Relaxed structures: CrIr2Rh

One point defect at a time was put into CrIr2Rh: Rh vacancy; Ir vacancy (site 1 of 2). The perfect cell has 32 atoms. Its lattice was held, and the atoms relaxed.

CrIr2Rh (I-4m2), spin-polarized, relaxed in LDA (our DFT code):
{"group": "I-4m2", "cell": {"a": 3.732, "c": 7.483}, "sites": [["Cr", "2a", 0, 0, 0], ["Ir", "2b", 0, 0, 0.5], ["Ir", "2c", 0, 0.5, 0.25], ["Rh", "2d", 0, 0.5, 0.75]]}

A neutral Rh vacancy in CrIr2Rh (I-4m2), 32-atom cell, spin-polarized, relaxed in r2SCAN (our DFT code):
{"group": "P-4m2", "cell": {"a": 7.588, "c": 7.596}, "sites": [["Cr", "4j", 0, 0.2491, 0.7473], ["Cr", "4k", 0.255, 0.5, 0.2468], ["Ir", "1c", 0.5, 0.5, 0.5], ["Ir", "1d", 0, 0, 0.5], ["Ir", "2g", 0, 0.5, 0.5023], ["Ir", "4h", 0.2502, 0.2502, 0], ["Ir", "4j", 0, 0.2505, 0.2507], ["Ir", "4k", 0.2514, 0.5, 0.7545], ["Rh", "1a", 0, 0, 0], ["Rh", "2g", 0, 0.5, 0.9998], ["Rh", "4i", 0.2504, 0.2504, 0.5]]}

A neutral Rh vacancy in CrIr2Rh (I-4m2), 32-atom cell, spin-polarized, relaxed in PBEsol (VASP):
{"group": "P-4m2", "cell": {"a": 7.516, "c": 7.545}, "sites": [["Cr", "4j", 0, 0.2501, 0.7489], ["Cr", "4k", 0.2518, 0.5, 0.2482], ["Ir", "1c", 0.5, 0.5, 0.5], ["Ir", "1d", 0, 0, 0.5], ["Ir", "2g", 0, 0.5, 0.5004], ["Ir", "4h", 0.2508, 0.2508, 0], ["Ir", "4j", 0, 0.2494, 0.2504], ["Ir", "4k", 0.2557, 0.5, 0.7543], ["Rh", "1a", 0, 0, 0], ["Rh", "2g", 0, 0.5, 0.9984], ["Rh", "4i", 0.2497, 0.2497, 0.5]]}

A neutral Rh vacancy in CrIr2Rh (I-4m2), 32-atom cell, spin-polarized, relaxed in LDA (our DFT code):
{"group": "P-4m2", "cell": {"a": 7.464, "c": 7.483}, "sites": [["Cr", "4j", 0, 0.2503, 0.7489], ["Cr", "4k", 0.2515, 0.5, 0.2483], ["Ir", "1c", 0.5, 0.5, 0.5], ["Ir", "1d", 0, 0, 0.5], ["Ir", "2g", 0, 0.5, 0.5001], ["Ir", "4h", 0.2508, 0.2508, 0], ["Ir", "4j", 0, 0.249, 0.2504], ["Ir", "4k", 0.2571, 0.5, 0.7546], ["Rh", "1a", 0, 0, 0], ["Rh", "2g", 0, 0.5, 0.9978], ["Rh", "4i", 0.2497, 0.2497, 0.5]]}

A neutral Ir vacancy (site 1 of 2) in CrIr2Rh (I-4m2), 32-atom cell, spin-polarized, relaxed in r2SCAN (our DFT code):
{"group": "P-4m2", "cell": {"a": 7.588, "c": 7.596}, "sites": [["Cr", "1a", 0, 0, 0], ["Cr", "1b", 0.5, 0.5, 0], ["Cr", "2g", 0, 0.5, 0.9993], ["Cr", "4i", 0.2473, 0.2473, 0.5], ["Ir", "1c", 0.5, 0.5, 0.5], ["Ir", "2g", 0, 0.5, 0.4998], ["Ir", "4h", 0.2505, 0.2505, 0], ["Ir", "4j", 0, 0.2537, 0.7545], ["Ir", "4k", 0.2492, 0.5, 0.2495], ["Rh", "4j", 0, 0.2488, 0.2478], ["Rh", "4k", 0.2517, 0.5, 0.7503]]}

A neutral Ir vacancy (site 1 of 2) in CrIr2Rh (I-4m2), 32-atom cell, spin-polarized, relaxed in PBEsol (VASP):
{"group": "P-4m2", "cell": {"a": 7.516, "c": 7.545}, "sites": [["Cr", "1a", 0, 0, 0], ["Cr", "1b", 0.5, 0.5, 0], ["Cr", "2g", 0, 0.5, 0.9981], ["Cr", "4i", 0.2483, 0.2483, 0.5], ["Ir", "1c", 0.5, 0.5, 0.5], ["Ir", "2g", 0, 0.5, 0.4997], ["Ir", "4h", 0.2494, 0.2494, 0], ["Ir", "4j", 0, 0.2516, 0.7506], ["Ir", "4k", 0.2488, 0.5, 0.2496], ["Rh", "4j", 0, 0.2483, 0.2493], ["Rh", "4k", 0.2512, 0.5, 0.7504]]}

A neutral Ir vacancy (site 1 of 2) in CrIr2Rh (I-4m2), 32-atom cell, spin-polarized, relaxed in LDA (our DFT code):
{"group": "P-4m2", "cell": {"a": 7.464, "c": 7.483}, "sites": [["Cr", "1a", 0, 0, 0], ["Cr", "1b", 0.5, 0.5, 0], ["Cr", "2g", 0, 0.5, 0.9978], ["Cr", "4i", 0.2486, 0.2486, 0.5], ["Ir", "1c", 0.5, 0.5, 0.5], ["Ir", "2g", 0, 0.5, 0.4996], ["Ir", "4h", 0.2495, 0.2495, 0], ["Ir", "4j", 0, 0.2512, 0.7493], ["Ir", "4k", 0.2489, 0.5, 0.2497], ["Rh", "4j", 0, 0.2481, 0.2501], ["Rh", "4k", 0.2513, 0.5, 0.7503]]}
